Relaxed structures: BaBiO2Br

A uniaxial stress strained BaBiO2Br along [110]. Positive strain is tensile. Indices refer to the conventional cell of the ordered crystal (I4mm). The atoms and the rest of the lattice relaxed, so that the only stress is the imposed one.

BaBiO2Br (I4mm), relaxed in PBEsol (VASP):
{"group": "I4mm", "cell": {"a": 4.059, "c": 13.507}, "sites": [["Ba", "2a", 0, 0, 0.142], ["Bi", "2a", 0, 0, 0.8315], ["Br", "2a", 0, 0, 0.5049], ["O", "4b", 0, 0.5, 0.2608]]}

BaBiO2Br (I4mm), -2% uniaxial strain along [110], relaxed in PBEsol (VASP):
{"group": "Fmm2", "cell": {"a": 5.626, "b": 5.757, "c": 13.608}, "sites": [["Ba", "4a", 0, 0, 0.858], ["Bi", "4a", 0, 0, 0.1677], ["Br", "4a", 0, 0, 0.4959], ["O", "8b", 0.25, 0.25, 0.2392]]}

BaBiO2Br (I4mm), -1% uniaxial strain along [110], relaxed in PBEsol (VASP):
{"group": "Fmm2", "cell": {"a": 5.683, "b": 5.749, "c": 13.555}, "sites": [["Ba", "4a", 0, 0, 0.858], ["Bi", "4a", 0, 0, 0.1681], ["Br", "4a", 0, 0, 0.4955], ["O", "8b", 0.25, 0.25, 0.2392]]}

BaBiO2Br (I4mm), +1% uniaxial strain along [110], relaxed in PBEsol (VASP):
{"group": "Fmm2", "cell": {"a": 5.734, "b": 5.798, "c": 13.459}, "sites": [["Ba", "4a", 0, 0, 0.1421], ["Bi", "4a", 0, 0, 0.831], ["Br", "4a", 0, 0, 0.5053], ["O", "8b", 0.25, 0.25, 0.2608]]}

BaBiO2Br (I4mm), +2% uniaxial strain along [110], relaxed in PBEsol (VASP):
{"group": "Fmm2", "cell": {"a": 5.726, "b": 5.855, "c": 13.417}, "sites": [["Ba", "4a", 0, 0, 0.1422], ["Bi", "4a", 0, 0, 0.8305], ["Br", "4a", 0, 0, 0.5058], ["O", "8b", 0.25, 0.25, 0.2608]]}

BaBiO2Br (I4mm), +2% uniaxial strain along [110], other dimensions held, relaxed in PBEsol (VASP):
{"group": "Fmm2", "cell": {"a": 5.741, "b": 5.855, "c": 13.505}, "sites": [["Ba", "4a", 0, 0, 0.1426], ["Bi", "4a", 0, 0, 0.8297], ["Br", "4a", 0, 0, 0.5066], ["O", "8b", 0.25, 0.25, 0.2606]]}
